Relaxed structures: Ga4P3As

In Ga4P3As, every Ga atom was replaced by Al or In. Each began in the structure of Ga4P3As, and the atoms and the lattice relaxed within its symmetry.

Ga4P3As (Amm2), relaxed in PBE (our DFT code):
{"group": "Amm2", "cell": {"a": 3.937, "b": 7.871, "c": 11.122}, "sites": [["As", "2a", 0, 0, 0.8749], ["Ga", "2b", 0.5, 0, 0.0049], ["Ga", "2b", 0.5, 0, 0.4996], ["Ga", "4d", 0, 0.245, 0.2478], ["P", "2a", 0, 0, 0.375], ["P", "4e", 0.5, 0.2499, 0.625]]}

Ga4P3As (Amm2), relaxed in LDA (SIESTA):
{"group": "Amm2", "cell": {"a": 3.869, "b": 7.735, "c": 10.927}, "sites": [["As", "2a", 0, 0, 0.8748], ["Ga", "2b", 0.5, 0, 0.0049], ["Ga", "2b", 0.5, 0, 0.4996], ["Ga", "4d", 0, 0.2449, 0.2477], ["P", "2a", 0, 0, 0.3751], ["P", "4e", 0.5, 0.2497, 0.6251]]}

Al4P3As (Amm2), relaxed in PBE (our DFT code):
{"group": "Amm2", "cell": {"a": 3.934, "b": 7.866, "c": 11.117}, "sites": [["Al", "2b", 0.5, 0, 0.0048], ["Al", "2b", 0.5, 0, 0.4996], ["Al", "4d", 0, 0.245, 0.2478], ["As", "2a", 0, 0, 0.8747], ["P", "2a", 0, 0, 0.3752], ["P", "4e", 0.5, 0.2495, 0.6251]]}

In4P3As (Amm2), relaxed in PBE (our DFT code):
{"group": "Amm2", "cell": {"a": 4.255, "b": 8.508, "c": 12.021}, "sites": [["As", "2a", 0, 0, 0.8746], ["In", "2b", 0.5, 0, 0.0045], ["In", "2b", 0.5, 0, 0.4997], ["In", "4d", 0, 0.2453, 0.2479], ["P", "2a", 0, 0, 0.3752], ["P", "4e", 0.5, 0.2494, 0.625]]}

Al4P3As (Amm2), held on the lattice of Ga4P3As, relaxed in PBE (our DFT code):
{"group": "Amm2", "cell": {"a": 3.937, "b": 7.871, "c": 11.122}, "sites": [["Al", "2b", 0.5, 0, 0.0048], ["Al", "2b", 0.5, 0, 0.4996], ["Al", "4d", 0, 0.245, 0.2478], ["As", "2a", 0, 0, 0.8747], ["P", "2a", 0, 0, 0.3752], ["P", "4e", 0.5, 0.2495, 0.6251]]}

Al4P3As (Amm2), held on the lattice of Ga4P3As, relaxed in LDA (SIESTA):
{"group": "Amm2", "cell": {"a": 3.869, "b": 7.735, "c": 10.928}, "sites": [["Al", "2b", 0.5, 0, 0.0046], ["Al", "2b", 0.5, 0, 0.4996], ["Al", "4d", 0, 0.2451, 0.2479], ["As", "2a", 0, 0, 0.8747], ["P", "2a", 0, 0, 0.3753], ["P", "4e", 0.5, 0.2494, 0.6251]]}
